Relaxed structures: Ga4Al4N5P3

A uniaxial stress strained Ga4Al4N5P3 along [001]. Positive strain is tensile. Indices refer to the conventional cell of the ordered crystal (Pm). The atoms and the rest of the lattice relaxed, so that the only stress is the imposed one.

Ga4Al4N5P3 (Pm), -0.75% uniaxial strain along [001], relaxed in PBE (VASP):
{"group": "Pm", "cell": {"a": 4.807, "b": 3.439, "c": 13.867, "beta": 90.33}, "sites": [["Al", "1a", 0.0316, 0, 0.7218], ["Al", "1a", 0.9323, 0, 0.264], ["Al", "1a", 0.944, 0, 0.0221], ["Al", "1b", 0.4448, 0.5, 0.8428], ["Ga", "1a", 0.0259, 0, 0.5006], ["Ga", "1b", 0.5274, 0.5, 0.3975], ["Ga", "1b", 0.5275, 0.5, 0.619], ["Ga", "1b", 0.529, 0.5, 0.1312], ["N", "1a", 0.7523, 0, 0.1406], ["N", "1a", 0.7593, 0, 0.3894], ["N", "1a", 0.7702, 0, 0.6168], ["N", "1b", 0.2427, 0.5, 0.725], ["N", "1b", 0.2659, 0.5, 0.5067], ["P", "1a", 0.7557, 0, 0.862], ["P", "1b", 0.2447, 0.5, 0.2634], ["P", "1b", 0.2467, 0.5, 0.9971]]}

Ga4Al4N5P3 (Pm), -1.5% uniaxial strain along [001], relaxed in PBE (VASP):
{"group": "Pm", "cell": {"a": 4.83, "b": 3.437, "c": 13.763, "beta": 90.33}, "sites": [["Al", "1a", 0.032, 0, 0.722], ["Al", "1a", 0.9333, 0, 0.2639], ["Al", "1a", 0.9447, 0, 0.0221], ["Al", "1b", 0.4455, 0.5, 0.843], ["Ga", "1a", 0.0264, 0, 0.5005], ["Ga", "1b", 0.5277, 0.5, 0.3974], ["Ga", "1b", 0.528, 0.5, 0.6192], ["Ga", "1b", 0.5295, 0.5, 0.1311], ["N", "1a", 0.7514, 0, 0.1406], ["N", "1a", 0.7588, 0, 0.3893], ["N", "1a", 0.77, 0, 0.6169], ["N", "1b", 0.2424, 0.5, 0.7251], ["N", "1b", 0.2658, 0.5, 0.5067], ["P", "1a", 0.7547, 0, 0.862], ["P", "1b", 0.244, 0.5, 0.2632], ["P", "1b", 0.2458, 0.5, 0.9972]]}

Ga4Al4N5P3 (Pm), -2.25% uniaxial strain along [001], relaxed in PBE (VASP):
{"group": "Pm", "cell": {"a": 4.853, "b": 3.436, "c": 13.658, "beta": 90.34}, "sites": [["Al", "1a", 0.0325, 0, 0.7222], ["Al", "1a", 0.9343, 0, 0.2638], ["Al", "1a", 0.9454, 0, 0.022], ["Al", "1b", 0.4462, 0.5, 0.8433], ["Ga", "1a", 0.0269, 0, 0.5003], ["Ga", "1b", 0.5281, 0.5, 0.3972], ["Ga", "1b", 0.5285, 0.5, 0.6193], ["Ga", "1b", 0.5299, 0.5, 0.131], ["N", "1a", 0.7504, 0, 0.1405], ["N", "1a", 0.7584, 0, 0.3892], ["N", "1a", 0.7699, 0, 0.617], ["N", "1b", 0.2421, 0.5, 0.7252], ["N", "1b", 0.2657, 0.5, 0.5067], ["P", "1a", 0.7537, 0, 0.862], ["P", "1b", 0.2434, 0.5, 0.263], ["P", "1b", 0.2448, 0.5, 0.9973]]}

Ga4Al4N5P3 (Pm), -2.25% uniaxial strain along [001], other dimensions held, relaxed in PBE (VASP):
{"group": "Pm", "cell": {"a": 4.783, "b": 3.44, "c": 13.658, "beta": 90.31}, "sites": [["Al", "1a", 0.0333, 0, 0.722], ["Al", "1a", 0.9328, 0, 0.2641], ["Al", "1a", 0.9444, 0, 0.022], ["Al", "1b", 0.4456, 0.5, 0.8429], ["Ga", "1a", 0.0276, 0, 0.5005], ["Ga", "1b", 0.5287, 0.5, 0.3974], ["Ga", "1b", 0.5295, 0.5, 0.6192], ["Ga", "1b", 0.5304, 0.5, 0.131], ["N", "1a", 0.7503, 0, 0.1407], ["N", "1a", 0.758, 0, 0.3896], ["N", "1a", 0.7694, 0, 0.6169], ["N", "1b", 0.2416, 0.5, 0.7248], ["N", "1b", 0.265, 0.5, 0.5067], ["P", "1a", 0.7549, 0, 0.862], ["P", "1b", 0.2432, 0.5, 0.2631], ["P", "1b", 0.2453, 0.5, 0.997]]}
